Relaxed structures: AlB5N6

In AlB5N6, every Al atom was replaced by Sc, In or Sb. Each began in the structure of AlB5N6, and the atoms and the lattice relaxed within its symmetry.

SbB5N6 (Cm), held on the lattice of AlB5N6, relaxed in rev-vdW-DF2 (VASP):
{"group": "Cm", "cell": {"a": 4.514, "b": 7.809, "c": 6.107, "beta": 104.96}, "sites": [["B", "2a", 0.3321, 0.5, 0.0086], ["B", "4b", 0.1456, 0.1667, 0.4312], ["B", "4b", 0.3417, 0.1659, 0.0296], ["N", "2a", 0.0012, 0.5, 0.0304], ["N", "2a", 0.2705, 0, 0.448], ["N", "4b", 0.0113, 0.1702, 0.031], ["N", "4b", 0.3443, 0.3093, 0.453], ["Sb", "2a", 0.2076, 0.5, 0.6153]]}
